Trigonal Ag2CoGeO4 from first principles

The starting structure is that of AgFeO2 (P6_3/mmc), with Fe replaced by equal parts of Co and Ge in one ordered arrangement.

How was it computed?
VASP relaxed the cell in PBE+D3(BJ), with PBE PAW potentials (O, Co, Ge_d, Ag), a 520 eV cutoff, Gaussian smearing of 0.1 eV.

Computing times, on virtual CPUs of a shared server
Method | k-points | One run
PBE+D3(BJ) (VASP) | 14×14×2 | 2.8 min on 1 CPU
r2SCAN+rVV10 (VASP) | 14×14×2 | 7.5 min on 8 CPUs
One run is the wall time to compute the 8-atom cell from scratch, at fixed geometry with those k-points, plus any analysis of its bands, orbitals and charges, which differs between methods.

The density of states is a broadened average over interpolated bands, and can be 20% or more from the value at the Fermi level itself. The properties listed below are for a state with no moment on Co.

What does the calculation predict?
Formation energy (eV/atom): PBE+D3(BJ) gives −0.841
Volume per atom (Å³): PBE+D3(BJ) gives 12.84
Bulk modulus (GPa): PBE+D3(BJ) gives 71
Density of states at E_F (states/eV per atom): PBE+D3(BJ) gives 0.30
Shear modulus (GPa): PBE+D3(BJ) gives 28

It has no band gap in PBE+D3(BJ).

Where are the atoms?
The crystal is trigonal (P-3m1). Its primitive cell in extended XYZ format, in Å:
8
Lattice="1.4275 0 2.4725 -2.855 0 0 0 -14.553 0" pbc="T T T"
O -1.428 -6.326 0.824
O 0 -13.557 1.648
O 0 -8.227 1.648
O -1.428 -0.996 0.824
Co 0 -7.277 0
Ge 0 0 0
Ag 0 -10.538 1.648
Ag -1.428 -4.015 0.824